Relaxed structures: Co3NiSiGe

The amount of Pd in Co3NiSiGe was varied, by putting it in place of one Co atom (next to 5 Co, 2 Ge, 3 Ni and 3 Si) in cells of 24 and 12 atoms. In each cell the atoms and the lattice relaxed.

Pd substituting for Co (next to 5 Co, 2 Ge, 3 Ni and 3 Si) in Co3NiSiGe (Pm), 8.33% Pd, spin-polarized, relaxed in PBE:
24
Lattice="-5.0791 3.7768 -0.0069 5.0791 3.7768 0.0069 -0.0104 -3.7768 -7.1852" pbc="T T T"
Ni -1.725 0 -6.752
Ni 3.41 0 -6.713
Si -4.038 0 -6.427
Si 1.131 0 -6.333
Co -0.192 -1.87 -5.711
Co -0.192 1.87 -5.711
Co -2.758 1.916 -5.179
Co 2.321 1.861 -5.172
Ge -1.523 0 -4.396
Ge -1.455 3.777 -4.357
Co 0.8 0 -4.081
Co 0.896 3.777 -4.136
Co -0.89 1.862 -3.102
Co 4.189 1.915 -3.095
Ge -3.588 1.91 -2.858
Ge 1.491 1.867 -2.851
Ni -2.369 3.777 -2.01
Ni 2.803 3.777 -2.008
Co 0.189 0 -1.483
Pd 0.191 3.777 -1.47
Si -1.105 1.834 -0.763
Si -1.105 5.72 -0.763
Co 1.697 1.868 -0.426
Co 1.697 5.686 -0.426

Pd substituting for Co (next to 5 Co, 2 Ge, 3 Ni and 3 Si) in Co3NiSiGe (Pm), 16.7% Pd, spin-polarized, relaxed in PBE:
12
Lattice="0 -3.7879 0 -5.1669 0 0.0145 0.0192 0 -7.1995" pbc="T T T"
Ni -1.731 0 -6.741
Si -3.997 0 -6.33
Co -0.174 -1.894 -5.747
Co -2.775 -1.894 -5.171
Ge -1.453 0 -4.391
Co -4.275 0 -4.102
Co -0.884 -1.894 -3.112
Ge -3.621 -1.894 -2.873
Ni -2.366 0 -2.048
Pd -4.975 0 -1.431
Si -1.207 -1.894 -0.76
Co -3.429 -1.894 -0.403
